Relaxed structures: CSi5

Shear strain was applied to CSi5 between [100] and [001]. The strain is the decrease of the right angle between them, in hundredths of a radian. Only the atoms relaxed in the strained cells.

CSi5 (I-4m2), +0.75% shear strain between [100] and [001], relaxed in PBEsol (VASP):
{"group": "Cm", "cell": {"a": 15.792, "b": 3.569, "c": 3.569, "beta": 102.63}, "sites": [["C", "2a", 0.25, 0.5, 0.2503], ["Si", "2a", 0, 0.5, 0.4974], ["Si", "2a", 0.0926, 0, 0.5954], ["Si", "2a", 0.1865, 0, 0.1875], ["Si", "2a", 0.3135, 0.5, 0.8128], ["Si", "2a", 0.4074, 0, 0.9067]]}

CSi5 (I-4m2), +1.5% shear strain between [100] and [001], relaxed in PBEsol (VASP):
{"group": "Cm", "cell": {"a": 15.766, "b": 3.569, "c": 3.569, "beta": 102.22}, "sites": [["C", "2a", 0.25, 0.5, 0.2506], ["Si", "2a", 0, 0.5, 0.4947], ["Si", "2a", 0.0926, 0, 0.5982], ["Si", "2a", 0.1865, 0, 0.1885], ["Si", "2a", 0.3135, 0.5, 0.812], ["Si", "2a", 0.4074, 0, 0.906]]}

CSi5 (I-4m2), +2.25% shear strain between [100] and [001], relaxed in PBEsol (VASP):
{"group": "Cm", "cell": {"a": 15.741, "b": 3.569, "c": 3.569, "beta": 101.81}, "sites": [["C", "2a", 0.25, 0.5, 0.2507], ["Si", "2a", 0.0001, 0.5, 0.492], ["Si", "2a", 0.0926, 0, 0.6015], ["Si", "2a", 0.1864, 0, 0.1898], ["Si", "2a", 0.3135, 0.5, 0.811], ["Si", "2a", 0.4074, 0, 0.9051]]}
